Relaxed structures: SnGe5Si2

In SnGe5Si2, every Sn atom was replaced by C or Pb. Each began in the structure of SnGe5Si2, and the atoms and the lattice relaxed within its symmetry.

SnGe5Si2 (Pmm2), relaxed in LDA (CP2K):
{"group": "Pmm2", "cell": {"a": 3.991, "b": 7.976, "c": 5.644}, "sites": [["Ge", "1c", 0.5, 0, 0.2343], ["Ge", "2g", 0, 0.2359, 0.7439], ["Ge", "2h", 0.5, 0.2441, 0.4979], ["Si", "1a", 0, 0, 0.9962], ["Si", "1d", 0.5, 0.5, 0.2786], ["Sn", "1b", 0, 0.5, 0.0073]]}

CGe5Si2 (Pmm2), relaxed in r2SCAN (our DFT code):
{"group": "Pmm2", "cell": {"a": 3.729, "b": 7.591, "c": 5.322}, "sites": [["C", "1b", 0, 0.5, 0.0036], ["Ge", "1c", 0.5, 0, 0.2699], ["Ge", "2g", 0, 0.2823, 0.7765], ["Ge", "2h", 0.5, 0.2736, 0.493], ["Si", "1a", 0, 0, 0.0006], ["Si", "1d", 0.5, 0.5, 0.1869]]}

CGe5Si2 (Pmm2), relaxed in PBEsol (our DFT code):
{"group": "Pmm2", "cell": {"a": 3.714, "b": 7.583, "c": 5.315}, "sites": [["C", "1b", 0, 0.5, 0.0055], ["Ge", "1c", 0.5, 0, 0.2735], ["Ge", "2g", 0, 0.2834, 0.7785], ["Ge", "2h", 0.5, 0.2762, 0.4917], ["Si", "1a", 0, 0, 0.9996], ["Si", "1d", 0.5, 0.5, 0.1809]]}

CGe5Si2 (Pmm2), relaxed in HSE06 (our DFT code):
{"group": "Pmm2", "cell": {"a": 3.726, "b": 7.593, "c": 5.325}, "sites": [["C", "1b", 0, 0.5, 0.0034], ["Ge", "1c", 0.5, 0, 0.2696], ["Ge", "2g", 0, 0.2831, 0.777], ["Ge", "2h", 0.5, 0.2737, 0.4931], ["Si", "1a", 0, 0, 0.0002], ["Si", "1d", 0.5, 0.5, 0.1865]]}

PbGe5Si2 (Pmm2), relaxed in PBEsol (our DFT code):
{"group": "Pmm2", "cell": {"a": 4.066, "b": 8.136, "c": 5.779}, "sites": [["Ge", "1c", 0.5, 0, 0.2303], ["Ge", "2g", 0, 0.23, 0.7405], ["Ge", "2h", 0.5, 0.2415, 0.4972], ["Pb", "1b", 0, 0.5, 0.0068], ["Si", "1a", 0, 0, 0.9963], ["Si", "1d", 0.5, 0.5, 0.2912]]}

PbGe5Si2 (Pmm2), relaxed in HSE06 (our DFT code):
{"group": "Pmm2", "cell": {"a": 4.078, "b": 8.145, "c": 5.774}, "sites": [["Ge", "1c", 0.5, 0, 0.2307], ["Ge", "2g", 0, 0.2311, 0.7408], ["Ge", "2h", 0.5, 0.2421, 0.4976], ["Pb", "1b", 0, 0.5, 0.0081], ["Si", "1a", 0, 0, 0.9957], ["Si", "1d", 0.5, 0.5, 0.2888]]}

PbGe5Si2 (Pmm2), relaxed in HISS (our DFT code):
{"group": "Pmm2", "cell": {"a": 4.05, "b": 8.088, "c": 5.733}, "sites": [["Ge", "1c", 0.5, 0, 0.2315], ["Ge", "2g", 0, 0.2315, 0.7408], ["Ge", "2h", 0.5, 0.2422, 0.4978], ["Pb", "1b", 0, 0.5, 0.0076], ["Si", "1a", 0, 0, 0.9959], ["Si", "1d", 0.5, 0.5, 0.2879]]}

PbGe5Si2 (Pmm2), relaxed in LDA (CP2K):
{"group": "Pmm2", "cell": {"a": 4.012, "b": 8.012, "c": 5.679}, "sites": [["Ge", "1c", 0.5, 0, 0.2323], ["Ge", "2g", 0, 0.2323, 0.7414], ["Ge", "2h", 0.5, 0.2424, 0.4979], ["Pb", "1b", 0, 0.5, 0.0067], ["Si", "1a", 0, 0, 0.9965], ["Si", "1d", 0.5, 0.5, 0.286]]}
